Relaxed structures: ZrTiS2Se2

The amount of As in strained ZrTiS2Se2 was varied, by putting it in place of one Se atom (next to 3 Zr) in cells of 24 and 12 atoms. In each cell the atoms and the lattice normal to the strained plane relaxed.

As substituting for Se (next to 3 Zr) in ZrTiS2Se2 (P3m1), under -3% of biaxial strain in the (0001) plane, 12.5% As, relaxed in PBE+D3(BJ) (VASP):
{"group": "P3m1", "cell": {"a": 6.911, "c": 11.643}, "sites": [["As", "1a", 0, 0, 0.3518], ["S", "1a", 0, 0, 0.873], ["S", "1b", "1/3", "2/3", 0.6424], ["S", "3d", 0.3343, 0.1672, 0.6421], ["S", "3d", 0.5005, 0.001, 0.8734], ["Se", "1b", "1/3", "2/3", 0.1258], ["Se", "3d", 0.3308, 0.1654, 0.1274], ["Se", "3d", 0.5001, 0.0002, 0.3594], ["Ti", "1c", "2/3", "1/3", 0.9894], ["Ti", "3d", 0.1666, 0.3331, 0.9882], ["Zr", "1c", "2/3", "1/3", 0.5112], ["Zr", "3d", 0.1664, 0.3328, 0.5117]]}

As substituting for Se (next to 3 Zr) in ZrTiS2Se2 (P3m1), under -3% of biaxial strain in the (0001) plane, 25% As, relaxed in PBE+D3(BJ) (VASP):
12
Lattice="3.4557 0 0 -1.7278 2.9927 0 0 0 23.33" pbc="T T T"
Se 0 1.995 1.516
As 1.728 0.998 4.014
Zr 0 0 5.956
S 0 1.995 7.475
S 1.728 0.998 10.169
Ti 0 0 11.513
Se 0 1.995 13.122
Se 1.728 0.998 15.915
Zr 0 0 17.669
S 0 1.995 19.192
S 1.728 0.998 21.882
Ti 0 0 23.221
